Computed properties of Zr4InGeN2 (P-6m2)

The starting structure is a calculated one from the Open Quantum Materials Database.

Our DFT code relaxed the cell in r2SCAN, with our DFT code's soft PAW datasets, plane waves to 500 eV, Gaussian smearing of 0.1 eV. That geometry also served for the hybrid HSE06 (our DFT code). A copy was also relaxed with PBEsol (our DFT code) and the machine-learned potential MACE-MPA-0.

Computing times, on virtual CPUs of a shared AMD EPYC server
Method | k-points | One run
r2SCAN (our DFT code) | 13×13×3 | 50 s on 1 CPU
r2SCAN (VASP) | 13×13×3 | not given
PBEsol (our DFT code) | 13×13×3 | 30 s on 1 CPU
r2SCAN+SOC (our DFT code) | 13×13×3 | 1.8 min on 1 CPU
HSE06 (our DFT code) | 12×12×3 | 44 s on 8 CPUs
HISS (our DFT code) | 12×12×3 | 43 s on 8 CPUs
MACE-MPA-0 | n/a | under 1 s on 1 CPU
One run is the wall time to compute the 8-atom cell from scratch, at fixed geometry with those k-points, plus any analysis of its bands, orbitals and charges, which differs between methods.

HSE06 tends to make a metal's bands too wide and its moments too large, so a GGA is often nearer to measurement. The density of states is a broadened average over interpolated bands, and can be 20% or more from the value at the Fermi level itself.

The crystal is hexagonal (P-6m2). Its primitive cell in extended XYZ format, in Å:
8
Lattice="3.2983 0 0 -1.6492 2.8564 0 0 0 14.1568" pbc="T T T"
N 1.649 0.952 3.704
N 1.649 0.952 10.453
Ge 0 1.904 7.078
Zr 0 0 4.972
Zr 0 0 9.185
Zr 0 1.904 2.474
Zr 0 1.904 11.683
In 0 0 0

Property | Method and value
Formation energy (eV/atom) | r2SCAN gives −1.254, PBEsol gives −1.272, MACE-MPA-0 gives −1.132
Volume per atom (Å³) | r2SCAN gives 16.67, PBEsol gives 16.25, MACE-MPA-0 gives 16.73
Bulk modulus (GPa) | PBEsol gives 155, MACE-MPA-0 gives 146
Density of states at E_F (states/eV per atom) | r2SCAN gives 0.42, HSE06 gives 0.34, PBEsol gives 0.42
Shear modulus (GPa) | PBEsol gives 82, MACE-MPA-0 gives 68
Debye temperature from elasticity (K) | PBEsol gives 434, MACE-MPA-0 gives 399
Highest phonon at Γ (cm⁻¹) | PBEsol gives 532, MACE-MPA-0 gives 430

It has no band gap in r2SCAN, and the states at the Fermi level are mainly Zr d. It has none in HSE06 or HISS either.

At 0 K, PBEsol finds no imaginary vibration at the zone centre.